Relaxed structures: Pt2Al3

One point defect at a time was put into Pt2Al3: Al vacancy (6-fold site); Pt vacancy. The perfect cell has 45 atoms. Its lattice was held, and the atoms relaxed.

A neutral Al vacancy (6-fold site) in Pt2Al3 (P-3m1), 45-atom cell, relaxed in r2SCAN:
{"group": "R-3m", "cell": {"a": 12.626, "c": 15.586}, "sites": [["Al", "6c", 0, 0, 0.3335], ["Al", "18f", 0, 0.3328, 0], ["Al", "18h", 0.1084, 0.2167, 0.1163], ["Al", "18h", 0.1089, 0.5544, 0.4505], ["Al", "18h", 0.1097, 0.5548, 0.1179], ["Pt", "18h", 0.1106, 0.2211, 0.6107], ["Pt", "18h", 0.1109, 0.2219, 0.2777], ["Pt", "18h", 0.1111, 0.2222, 0.9444]]}

A neutral Al vacancy (6-fold site) in Pt2Al3 (P-3m1), 45-atom cell, relaxed in PBE:
{"group": "R-3m", "cell": {"a": 12.716, "c": 15.718}, "sites": [["Al", "6c", 0, 0, 0.3337], ["Al", "18f", 0, 0.3329, 0], ["Al", "18h", 0.1082, 0.2164, 0.1161], ["Al", "18h", 0.1089, 0.5544, 0.4507], ["Al", "18h", 0.1096, 0.5548, 0.118], ["Pt", "18h", 0.1105, 0.2211, 0.6105], ["Pt", "18h", 0.1108, 0.5554, 0.6109], ["Pt", "18h", 0.1109, 0.2218, 0.2773]]}

A neutral Pt vacancy in Pt2Al3 (P-3m1), 45-atom cell, relaxed in r2SCAN:
{"group": "R3m", "cell": {"a": 12.626, "c": 15.586}, "sites": [["Al", "3a", 0, 0, 0.1019], ["Al", "3a", 0, 0, 0.438], ["Al", "3a", 0, 0, 0.7764], ["Al", "9b", 0.1094, 0.2188, 0.8829], ["Al", "9b", 0.1106, 0.5553, 0.8903], ["Al", "9b", 0.1106, 0.2212, 0.5562], ["Al", "9b", 0.2207, 0.4415, 0.6724], ["Al", "9b", 0.2218, 0.1109, 0.3396], ["Al", "9b", 0.222, 0.4441, 0.3407], ["Al", "18c", 0.0012, 0.3343, 0.1049], ["Pt", "3a", 0, 0, 0.2771], ["Pt", "3a", 0, 0, 0.6128], ["Pt", "9b", 0.2209, 0.1104, 0.1655], ["Pt", "9b", 0.2214, 0.1107, 0.8357], ["Pt", "9b", 0.2217, 0.1109, 0.5007], ["Pt", "18c", 0.0009, 0.3356, 0.6112]]}

A neutral Pt vacancy in Pt2Al3 (P-3m1), 45-atom cell, relaxed in PBE:
{"group": "R3m", "cell": {"a": 12.716, "c": 15.718}, "sites": [["Al", "3a", 0, 0, 0.1005], ["Al", "3a", 0, 0, 0.4378], ["Al", "3a", 0, 0, 0.7764], ["Al", "9b", 0.1091, 0.2181, 0.8839], ["Al", "9b", 0.1106, 0.2212, 0.5562], ["Al", "9b", 0.1107, 0.5553, 0.8902], ["Al", "9b", 0.2215, 0.443, 0.6722], ["Al", "9b", 0.2217, 0.1109, 0.3397], ["Al", "9b", 0.222, 0.444, 0.3408], ["Al", "18c", 0.0009, 0.334, 0.1048], ["Pt", "3a", 0, 0, 0.2772], ["Pt", "3a", 0, 0, 0.6133], ["Pt", "9b", 0.221, 0.1105, 0.1652], ["Pt", "9b", 0.2215, 0.1108, 0.8355], ["Pt", "9b", 0.2217, 0.1108, 0.5005], ["Pt", "18c", 0.0008, 0.3356, 0.6114]]}
